Relaxed structures: CsVP2S7

In CsVP2S7, one P atom in 6 was replaced by Ge or Sb. All runs used one cell of 33 atoms, in which the atoms and the lattice relaxed.

Ge substituting for P in CsVP2S7 (C2), 1 in 6, spin-polarized, relaxed in HSE06:
33
Lattice="-0.0215 9.731 0.0425 -5.3084 4.9056 7.1071 7.7318 0.0113 7.1088" pbc="T T T"
Cs 0.029 9.721 0.137
S 1.108 6.19 1.714
S -1.485 4.053 2.087
S 2.348 2.551 2.444
P -2.099 2.387 3.006
P 2.18 7.269 3.058
V -0.49 5.862 3.533
V 3.916 1.001 3.62
S 3.73 5.954 3.603
S -0.502 10.881 3.646
P 1.171 2.436 4.073
S 0.916 7.472 4.638
S -3.398 12.277 4.633
S 0.466 4.111 4.957
S 4.852 9.122 5.115
S -2.147 6.14 5.381
S 2.192 11.073 5.445
Cs 3.302 4.867 7.156
Cs -0.991 9.751 7.21
S 0.22 6.211 8.91
S 4.561 10.949 8.905
S 1.986 8.98 9.257
S -2.413 13.848 9.301
S 1.534 12.219 9.443
S 5.679 7.386 9.532
P 1.263 7.344 10.224
V 2.851 10.754 10.686
S 2.855 6.036 10.759
P 4.534 7.277 11.194
Ge 0.156 12.245 11.153
S 0.023 7.643 11.775
S 3.891 8.972 12.081
S 1.448 10.988 12.456

Ge substituting for P in CsVP2S7 (C2), 1 in 6, spin-polarized, relaxed in PBEsol:
33
Lattice="-0.0526 9.509 -0.0718 -5.295 4.7308 6.7048 7.6701 -0.0943 6.748" pbc="T T T"
Cs -0.019 9.359 0.055
S 1.02 6.008 1.442
S -1.302 3.895 1.852
S 2.317 2.393 2.192
P -2.089 2.295 2.818
P 2.134 7.027 2.809
V -0.56 5.709 3.239
V 3.868 0.927 3.417
S 3.61 5.662 3.431
S -0.553 10.518 3.399
P 1.142 2.348 3.842
S 0.817 7.298 4.349
S -3.408 12.055 4.322
S 0.486 4.07 4.686
S -3.759 8.84 4.685
S 4.654 8.901 4.836
S -2.112 5.939 5.073
S 2.246 1.293 5.178
Cs 3.369 4.655 6.847
Cs -0.939 9.494 6.813
S 4.46 10.582 8.201
S 0.119 5.893 8.315
S 2.032 8.615 8.599
S -2.349 13.396 8.627
S 1.402 11.865 8.768
S 5.566 7.05 8.869
P 1.202 7.055 9.591
V 2.792 10.435 9.983
S 2.756 5.723 10.237
Ge 0.073 11.809 10.524
P 4.447 7.006 10.579
S -0.086 7.398 11.113
S 1.372 10.621 11.844

Ge substituting for P in CsVP2S7 (C2), 1 in 6, spin-polarized, relaxed in r2SCAN:
33
Lattice="-0.0297 9.6602 0.0316 -5.3243 4.8674 6.8875 7.7542 -0.0024 6.898" pbc="T T T"
Cs 0.002 9.629 0.102
S 1.094 6.137 1.579
S -1.455 4.028 1.978
S 2.349 2.534 2.337
P -2.1 2.368 2.896
P 2.186 7.203 2.916
V -0.498 5.836 3.425
V 3.926 0.991 3.518
S 3.727 5.864 3.471
S -0.509 10.77 3.519
P 1.179 2.412 3.974
S 0.934 7.424 4.515
S -3.383 12.213 4.532
S 0.45 4.082 4.851
S 4.78 9.025 5.015
S -2.145 6.093 5.281
S 2.197 10.989 5.342
Cs 3.345 4.861 6.93
Cs -0.988 9.668 6.964
S 0.21 6.135 8.578
S 4.557 10.871 8.562
S 1.995 8.906 8.927
S -2.405 13.74 8.947
S 1.513 12.156 9.126
S 5.689 7.338 9.213
P 1.264 7.268 9.886
S 2.867 5.945 10.417
V 2.859 10.686 10.366
Ge 0.132 12.126 10.834
P 4.543 7.205 10.882
S 0.04 7.573 11.456
S 3.874 8.891 11.769
S 1.426 10.899 12.155

Sb substituting for P in CsVP2S7 (C2), 1 in 6, spin-polarized, relaxed in HSE06:
33
Lattice="-0.0901 9.7337 0.8336 -5.6961 5.5367 7.9113 7.5237 0.5141 6.9406" pbc="T T T"
Cs -0.038 0.544 0.309
S 0.797 6.652 2.21
S -1.51 4.324 2.503
S 2.179 2.808 2.75
P -2.199 2.618 3.326
P 1.922 7.48 3.669
V 3.792 1.27 3.852
V -0.782 6.09 4.071
S 3.457 6.121 4.117
P 1.07 2.685 4.438
S -0.684 11.14 4.839
S 0.671 7.654 5.249
S 0.442 4.353 5.377
S -2.316 6.195 5.998
S 4.614 9.286 5.999
S 2.064 11.264 6.507
Cs 2.936 6.072 7.757
Cs -1.703 10.699 8.402
S 4.277 11.735 9.749
S -0.378 7.025 9.831
S 1.469 9.747 10.037
S 5.133 8.165 10.092
S 1.231 12.876 10.12
S -2.86 14.726 10.934
P 0.775 8.14 11.066
V 2.384 11.543 11.415
S 2.362 6.787 11.481
P 4.103 7.979 11.831
Sb -0.436 13.369 12.064
S 3.863 13.023 12.596
S -0.375 8.497 12.683
S 3.545 9.649 12.8
S 1.075 11.796 13.192

Sb substituting for P in CsVP2S7 (C2), 1 in 6, spin-polarized, relaxed in PBEsol:
33
Lattice="-0.1335 9.4958 0.8689 -5.7985 5.4704 7.698 7.4169 0.5215 6.5606" pbc="T T T"
Cs -0.063 0.624 0.351
S 0.643 6.54 2.091
S -1.433 4.217 2.401
S 2.114 2.75 2.615
P -2.208 2.532 3.246
P 1.796 7.302 3.574
V 3.747 1.294 3.709
V -0.887 5.968 3.941
S 3.332 5.945 4.005
P 1.04 2.656 4.344
S -0.745 10.812 4.843
S 0.519 7.507 5.144
S 0.403 4.346 5.25
S -2.35 5.987 5.861
S 4.493 9.093 5.866
S 2.079 11.044 6.425
Cs 2.875 5.996 7.49
Cs -1.896 10.515 8.241
S 4.135 11.394 9.318
S -0.621 6.889 9.433
S 1.353 9.542 9.517
S 1.078 12.603 9.549
S 4.933 7.998 9.61
P 0.617 7.99 10.617
S -3.057 14.513 10.656
V 2.179 11.365 10.847
S 2.157 6.567 11.045
P 3.907 7.795 11.371
Sb -0.699 13.233 11.585
S 3.642 12.781 12.111
S -0.542 8.438 12.231
S 3.332 9.47 12.322
S 0.898 11.571 12.615

Sb substituting for P in CsVP2S7 (C2), 1 in 6, spin-polarized, relaxed in r2SCAN:
33
Lattice="-0.143 9.6701 0.7181 -5.7535 5.4597 7.6467 7.5935 0.4022 6.7774" pbc="T T T"
Cs 0.019 0.549 0.28
S 0.747 6.558 2.048
S -1.49 4.206 2.342
S 2.206 2.77 2.686
P -2.187 2.511 3.192
P 1.858 7.374 3.521
V 3.822 1.247 3.804
V -0.838 5.994 3.919
S 3.42 6.045 3.971
P 1.079 2.632 4.368
S -0.71 10.986 4.618
S 0.606 7.569 5.103
S 0.382 4.289 5.276
S -2.396 6.076 5.843
S 4.546 9.177 5.881
S 2.036 11.186 6.345
Cs 2.999 6.034 7.503
Cs -1.734 10.543 8.087
S 4.348 11.372 9.376
S -0.429 6.882 9.483
S 1.466 9.558 9.617
S 1.342 12.703 9.576
S 5.164 7.941 9.774
S -2.987 14.568 10.529
P 0.765 7.977 10.702
V 2.327 11.427 10.89
S 2.339 6.586 11.096
P 4.108 7.769 11.515
Sb -0.586 13.32 11.594
S 3.86 12.811 12.148
S -0.36 8.379 12.334
S 3.536 9.44 12.44
S 1.025 11.659 12.636
